Relaxed structures: TaMoIrRh

Superlattices of TaMoIrRh and TaMoCoRh were built with (100) interfaces. Each has n planes of Ir and then n of Co, and n was varied. Indices refer to the conventional cell of the ordered crystal (Pmmm). On the tetragonal axes of the simpler crystal in which Mo and Rh aren't told apart, (100) is of the type {100}. Each stands free: its atoms and lattice relaxed, so the two kinds of layer share one in-plane lattice. The two pure crystals are given unstrained, in the same structure.

TaMoIrRh (Pmmm), relaxed in r2SCAN+rVV10:
{"group": "Pmmm", "cell": {"a": 3.877, "b": 3.919, "c": 3.954}, "sites": [["Ir", "1d", 0.5, 0, 0.5], ["Mo", "1g", 0, 0.5, 0.5], ["Rh", "1f", 0.5, 0.5, 0], ["Ta", "1a", 0, 0, 0]]}

TaMoIrRh (Pmmm), relaxed in HSE12:
{"group": "Pmmm", "cell": {"a": 3.87, "b": 3.912, "c": 3.946}, "sites": [["Ir", "1d", 0.5, 0, 0.5], ["Mo", "1g", 0, 0.5, 0.5], ["Rh", "1f", 0.5, 0.5, 0], ["Ta", "1a", 0, 0, 0]]}

Ta2Mo2CoIrRh2 (Pmmm), 1 + 1 superlattice, relaxed in PBEsol:
{"group": "Pmmm", "cell": {"a": 3.87, "b": 3.907, "c": 7.649}, "sites": [["Co", "1e", 0, 0.5, 0], ["Ir", "1g", 0, 0.5, 0.5], ["Mo", "2t", 0.5, 0.5, 0.2441], ["Rh", "1b", 0.5, 0, 0], ["Rh", "1d", 0.5, 0, 0.5], ["Ta", "2q", 0, 0, 0.2457]]}

Ta2Mo2CoIrRh2 (Pmmm), 1 + 1 superlattice, relaxed in r2SCAN+rVV10:
{"group": "Pmmm", "cell": {"a": 3.872, "b": 3.924, "c": 7.662}, "sites": [["Co", "1e", 0, 0.5, 0], ["Ir", "1g", 0, 0.5, 0.5], ["Mo", "2t", 0.5, 0.5, 0.2436], ["Rh", "1b", 0.5, 0, 0], ["Rh", "1d", 0.5, 0, 0.5], ["Ta", "2q", 0, 0, 0.2459]]}

Ta2Mo2CoIrRh2 (Pmmm), 1 + 1 superlattice, relaxed in HSE06:
{"group": "Pmmm", "cell": {"a": 3.867, "b": 3.919, "c": 7.665}, "sites": [["Co", "1e", 0, 0.5, 0], ["Ir", "1g", 0, 0.5, 0.5], ["Mo", "2t", 0.5, 0.5, 0.2436], ["Rh", "1b", 0.5, 0, 0], ["Rh", "1d", 0.5, 0, 0.5], ["Ta", "2q", 0, 0, 0.2464]]}

Ta2Mo2CoIrRh2 (Pmmm), 1 + 1 superlattice, relaxed in HSE12:
{"group": "Pmmm", "cell": {"a": 3.859, "b": 3.923, "c": 7.654}, "sites": [["Co", "1e", 0, 0.5, 0], ["Ir", "1g", 0, 0.5, 0.5], ["Mo", "2t", 0.5, 0.5, 0.2436], ["Rh", "1b", 0.5, 0, 0], ["Rh", "1d", 0.5, 0, 0.5], ["Ta", "2q", 0, 0, 0.2467]]}

Ta2Mo2CoIrRh2 (Pmmm), 2 + 2 superlattice, relaxed in r2SCAN:
{"group": "Pmmm", "cell": {"a": 3.89, "b": 3.935, "c": 15.342}, "sites": [["Co", "2r", 0, 0.5, 0.1225], ["Ir", "2r", 0, 0.5, 0.3724], ["Mo", "1f", 0.5, 0.5, 0], ["Mo", "1h", 0.5, 0.5, 0.5], ["Mo", "2t", 0.5, 0.5, 0.2442], ["Rh", "2s", 0.5, 0, 0.1228], ["Rh", "2s", 0.5, 0, 0.3728], ["Ta", "1a", 0, 0, 0], ["Ta", "1c", 0, 0, 0.5], ["Ta", "2q", 0, 0, 0.2458]]}

Ta2Mo2CoIrRh2 (Pmmm), 2 + 2 superlattice, relaxed in PBEsol:
{"group": "Pmmm", "cell": {"a": 3.873, "b": 3.912, "c": 15.273}, "sites": [["Co", "2r", 0, 0.5, 0.1223], ["Ir", "2r", 0, 0.5, 0.3723], ["Mo", "1f", 0.5, 0.5, 0], ["Mo", "1h", 0.5, 0.5, 0.5], ["Mo", "2t", 0.5, 0.5, 0.2441], ["Rh", "2s", 0.5, 0, 0.1227], ["Rh", "2s", 0.5, 0, 0.3727], ["Ta", "1a", 0, 0, 0], ["Ta", "1c", 0, 0, 0.5], ["Ta", "2q", 0, 0, 0.2455]]}

Ta2Mo2CoIrRh2 (Pmmm), 2 + 2 superlattice, relaxed in r2SCAN+rVV10:
{"group": "Pmmm", "cell": {"a": 3.879, "b": 3.924, "c": 15.303}, "sites": [["Co", "2r", 0, 0.5, 0.1225], ["Ir", "2r", 0, 0.5, 0.3724], ["Mo", "1f", 0.5, 0.5, 0], ["Mo", "1h", 0.5, 0.5, 0.5], ["Mo", "2t", 0.5, 0.5, 0.2441], ["Rh", "2s", 0.5, 0, 0.1227], ["Rh", "2s", 0.5, 0, 0.3728], ["Ta", "1a", 0, 0, 0], ["Ta", "1c", 0, 0, 0.5], ["Ta", "2q", 0, 0, 0.2457]]}

Ta2Mo2CoIrRh2 (Pmmm), 2 + 2 superlattice, relaxed in HSE06:
{"group": "Pmmm", "cell": {"a": 3.872, "b": 3.92, "c": 15.309}, "sites": [["Co", "2r", 0, 0.5, 0.1227], ["Ir", "2r", 0, 0.5, 0.3726], ["Mo", "1f", 0.5, 0.5, 0], ["Mo", "1h", 0.5, 0.5, 0.5], ["Mo", "2t", 0.5, 0.5, 0.2445], ["Rh", "2s", 0.5, 0, 0.123], ["Rh", "2s", 0.5, 0, 0.3731], ["Ta", "1a", 0, 0, 0], ["Ta", "1c", 0, 0, 0.5], ["Ta", "2q", 0, 0, 0.2462]]}

Ta2Mo2CoIrRh2 (Pmmm), 2 + 2 superlattice, relaxed in HSE12:
{"group": "Pmmm", "cell": {"a": 3.862, "b": 3.92, "c": 15.3}, "sites": [["Co", "2r", 0, 0.5, 0.1225], ["Ir", "2r", 0, 0.5, 0.3725], ["Mo", "1f", 0.5, 0.5, 0], ["Mo", "1h", 0.5, 0.5, 0.5], ["Mo", "2t", 0.5, 0.5, 0.2446], ["Rh", "2s", 0.5, 0, 0.1232], ["Rh", "2s", 0.5, 0, 0.3732], ["Ta", "1a", 0, 0, 0], ["Ta", "1c", 0, 0, 0.5], ["Ta", "2q", 0, 0, 0.2464]]}

TaMoCoRh (Pmmm), relaxed in PBEsol:
{"group": "Pmmm", "cell": {"a": 3.789, "b": 3.811, "c": 3.869}, "sites": [["Co", "1d", 0.5, 0, 0.5], ["Mo", "1g", 0, 0.5, 0.5], ["Rh", "1f", 0.5, 0.5, 0], ["Ta", "1a", 0, 0, 0]]}

TaMoCoRh (Pmmm), relaxed in r2SCAN+rVV10:
{"group": "Pmmm", "cell": {"a": 3.798, "b": 3.802, "c": 3.895}, "sites": [["Co", "1d", 0.5, 0, 0.5], ["Mo", "1g", 0, 0.5, 0.5], ["Rh", "1f", 0.5, 0.5, 0], ["Ta", "1a", 0, 0, 0]]}

TaMoCoRh (Pmmm), relaxed in HSE06:
{"group": "Pmmm", "cell": {"a": 3.786, "b": 3.807, "c": 3.896}, "sites": [["Co", "1g", 0, 0.5, 0.5], ["Mo", "1d", 0.5, 0, 0.5], ["Rh", "1f", 0.5, 0.5, 0], ["Ta", "1a", 0, 0, 0]]}

TaMoCoRh (Pmmm), relaxed in HSE12:
{"group": "Pmmm", "cell": {"a": 3.763, "b": 3.804, "c": 3.913}, "sites": [["Co", "1g", 0, 0.5, 0.5], ["Mo", "1d", 0.5, 0, 0.5], ["Rh", "1f", 0.5, 0.5, 0], ["Ta", "1a", 0, 0, 0]]}
